Relaxed structures: B2NP

In B2NP, a fraction x of the P atoms was replaced by As. Every composition used one cell of 12 atoms with 3 of these sites, and the atoms and the lattice relaxed.

B2NAs (Cm), unstable to distortion according to a learned potential, relaxed in PBEsol (VASP):
{"group": "Cm", "cell": {"a": 15.519, "b": 2.969, "c": 4.934, "beta": 90.14}, "sites": [["As", "2a", 0.056, 0.5, 0.3652], ["As", "2a", 0.1075, 0, 0.8633], ["As", "2a", 0.2788, 0.5, 0.8738], ["B", "2a", 0.0322, 0.5, 0.9663], ["B", "2a", 0.1365, 0, 0.4697], ["B", "2a", 0.2211, 0, 0.056], ["B", "2a", 0.2845, 0.5, 0.4585], ["B", "2a", 0.3971, 0.5, 0.0256], ["B", "2a", 0.4302, 0, 0.5333], ["N", "2a", 0.2337, 0, 0.368], ["N", "2a", 0.3858, 0.5, 0.3857], ["N", "2a", 0.4366, 0, 0.8846]]}
